Relaxed structures: Ga4AlAs5

In Ga4AlAs5, one Ga atom in 16 (site 4 of 4) was replaced by Si, Cd or Sn. All runs used one cell of 40 atoms, in which the atoms and the lattice relaxed.

Si substituting for Ga (site 4 of 4) in Ga4AlAs5 (R3m), 1 in 16, relaxed in PBE (GPAW):
{"group": "R3m", "cell": {"a": 8.17, "c": 49.842}, "sites": [["Al", "3a", 0, 0, 0.3007], ["Al", "9b", 0.167, 0.3341, 0.6329], ["As", "3a", 0, 0, 0.1484], ["As", "3a", 0, 0, 0.351], ["As", "3a", 0, 0, 0.5506], ["As", "3a", 0, 0, 0.7495], ["As", "3a", 0, 0, 0.9498], ["As", "9b", 0.001, 0.5005, 0.1503], ["As", "9b", 0.0012, 0.5006, 0.9506], ["As", "9b", 0.0063, 0.5032, 0.7505], ["As", "9b", 0.1667, 0.3334, 0.6828], ["As", "9b", 0.1677, 0.3354, 0.8831], ["Ga", "3a", 0, 0, 0.5006], ["Ga", "3a", 0, 0, 0.6993], ["Ga", "3a", 0, 0, 0.8993], ["Ga", "9b", 0.0008, 0.5004, 0.9003], ["Ga", "9b", 0.0014, 0.5007, 0.4997], ["Ga", "9b", 0.0039, 0.5019, 0.6997], ["Ga", "9b", 0.1692, 0.3383, 0.4338], ["Si", "3a", 0, 0, 0.0997]]}

Cd substituting for Ga (site 4 of 4) in Ga4AlAs5 (R3m), 1 in 16, spin-polarized, relaxed in PBE (GPAW):
{"group": "R3m", "cell": {"a": 8.162, "c": 50.164}, "sites": [["Al", "3a", 0, 0, 0.7014], ["Al", "9b", 0.1672, 0.3345, 0.0333], ["As", "3a", 0, 0, 0.0487], ["As", "3a", 0, 0, 0.25], ["As", "3a", 0, 0, 0.4503], ["As", "3a", 0, 0, 0.6521], ["As", "3a", 0, 0, 0.8473], ["As", "9b", 0.0008, 0.5004, 0.8501], ["As", "9b", 0.0015, 0.5008, 0.05], ["As", "9b", 0.01, 0.505, 0.2514], ["As", "9b", 0.167, 0.334, 0.9836], ["As", "9b", 0.1682, 0.3363, 0.7826], ["Cd", "3a", 0, 0, 0.8989], ["Ga", "3a", 0, 0, 0.0985], ["Ga", "3a", 0, 0, 0.2999], ["Ga", "3a", 0, 0, 0.5003], ["Ga", "9b", 0.0009, 0.5005, 0.1], ["Ga", "9b", 0.0041, 0.502, 0.3007], ["Ga", "9b", 0.167, 0.334, 0.8324], ["Ga", "9b", 0.1676, 0.3352, 0.2335]]}

Sn substituting for Ga (site 4 of 4) in Ga4AlAs5 (R3m), 1 in 16, relaxed in PBE (GPAW):
{"group": "R3m", "cell": {"a": 8.222, "c": 50.012}, "sites": [["Al", "3a", 0, 0, 0.799], ["Al", "9b", 0.0004, 0.5002, 0.7996], ["As", "3a", 0, 0, 0.0503], ["As", "3a", 0, 0, 0.2497], ["As", "3a", 0, 0, 0.4507], ["As", "3a", 0, 0, 0.6528], ["As", "3a", 0, 0, 0.8488], ["As", "9b", 0.0006, 0.5003, 0.6506], ["As", "9b", 0.0008, 0.5004, 0.0507], ["As", "9b", 0.001, 0.5005, 0.8495], ["As", "9b", 0.167, 0.3339, 0.7836], ["As", "9b", 0.1754, 0.3509, 0.5822], ["Ga", "3a", 0, 0, 0.0004], ["Ga", "3a", 0, 0, 0.1994], ["Ga", "3a", 0, 0, 0.4005], ["Ga", "9b", 0.005, 0.5025, 0.0008], ["Ga", "9b", 0.167, 0.334, 0.7333], ["Ga", "9b", 0.1672, 0.3343, 0.5318], ["Ga", "9b", 0.169, 0.338, 0.934], ["Sn", "3a", 0, 0, 0.5998]]}
